Relaxed structures: TaWSSe3

In TaWSSe3, one Ta atom in 4 was replaced by V, Nb or Bi. All runs used one cell of 24 atoms, in which the atoms and the lattice relaxed.

V substituting for Ta in TaWSSe3 (P3m1), 1 in 4, spin-polarized, relaxed in PBE+D3(BJ):
{"group": "P3m1", "cell": {"a": 6.613, "c": 12.485}, "sites": [["S", "1c", "2/3", "1/3", 0.62], ["S", "3d", 0.1614, 0.3227, 0.621], ["Se", "1a", 0, 0, 0.1194], ["Se", "1a", 0, 0, 0.387], ["Se", "1c", "2/3", "1/3", 0.878], ["Se", "3d", 0, 0.5, 0.1191], ["Se", "3d", 0.1631, 0.3262, 0.8789], ["Se", "3d", 0.5, 0.0001, 0.3871], ["Ta", "3d", 0.0059, 0.503, 0.7408], ["V", "1a", 0, 0, 0.7425], ["W", "1c", "2/3", "1/3", 0.2531], ["W", "3d", 0.1667, 0.3335, 0.2531]]}

Nb substituting for Ta in TaWSSe3 (P3m1), 1 in 4, relaxed in PBE+D3(BJ):
{"group": "P3m1", "cell": {"a": 6.643, "c": 12.51}, "sites": [["Nb", "1a", 0, 0, 0.7426], ["S", "1c", "2/3", "1/3", 0.6202], ["S", "3d", 0.1666, 0.3331, 0.6188], ["Se", "1a", 0, 0, 0.1197], ["Se", "1a", 0, 0, 0.386], ["Se", "1c", "2/3", "1/3", 0.8791], ["Se", "3d", 0.1668, 0.3337, 0.8811], ["Se", "3d", 0.5, 0.0001, 0.1196], ["Se", "3d", 0.5, 0.0001, 0.3861], ["Ta", "3d", 0.0037, 0.5018, 0.7415], ["W", "1c", "2/3", "1/3", 0.2528], ["W", "3d", 0.1667, 0.3334, 0.2528]]}

Bi substituting for Ta in TaWSSe3 (P3m1), 1 in 4, relaxed in PBE+D3(BJ):
{"group": "P3m1", "cell": {"a": 6.777, "c": 12.561}, "sites": [["Bi", "1a", 0, 0, 0.7466], ["S", "1c", "2/3", "1/3", 0.6224], ["S", "3d", 0.1799, 0.3598, 0.6123], ["Se", "1a", 0, 0, 0.1225], ["Se", "1a", 0, 0, 0.3846], ["Se", "1c", "2/3", "1/3", 0.8714], ["Se", "3d", 0.1825, 0.365, 0.8871], ["Se", "3d", 0.5002, 0.0005, 0.3844], ["Se", "3d", 0.5004, 0.0007, 0.1229], ["Ta", "3d", 0.0158, 0.5079, 0.7392], ["W", "1c", "2/3", "1/3", 0.2537], ["W", "3d", 0.1666, 0.3333, 0.2537]]}
